Relaxed structures: BaTiO3

In BaTiO3, one Ti atom in 8 was replaced by Zr or Nb. All runs used one cell of 40 atoms, in which the atoms and the lattice relaxed.

Zr substituting for Ti in BaTiO3 (Pm-3m), 1 in 8, relaxed in PBEsol (VASP):
{"group": "Pm-3m", "cell": {"a": 8.022}, "sites": [["Ba", "8g", 0.2526, 0.2526, 0.2526], ["O", "6e", 0, 0, 0.2589], ["O", "6f", 0.2509, 0.5, 0.5], ["O", "12h", 0, 0.2513, 0.5], ["Ti", "1b", 0.5, 0.5, 0.5], ["Ti", "3c", 0, 0.5, 0.5], ["Ti", "3d", 0, 0, 0.5], ["Zr", "1a", 0, 0, 0]]}

Nb substituting for Ti in BaTiO3 (Pm-3m), 1 in 8, spin-polarized, relaxed in PBEsol (VASP):
{"group": "Pm-3m", "cell": {"a": 7.995}, "sites": [["Ba", "8g", 0.2528, 0.2528, 0.2528], ["Nb", "1a", 0, 0, 0], ["O", "6e", 0, 0, 0.2498], ["O", "6f", 0.2502, 0.5, 0.5], ["O", "12h", 0, 0.2495, 0.5], ["Ti", "1b", 0.5, 0.5, 0.5], ["Ti", "3c", 0, 0.5, 0.5], ["Ti", "3d", 0, 0, 0.5]]}
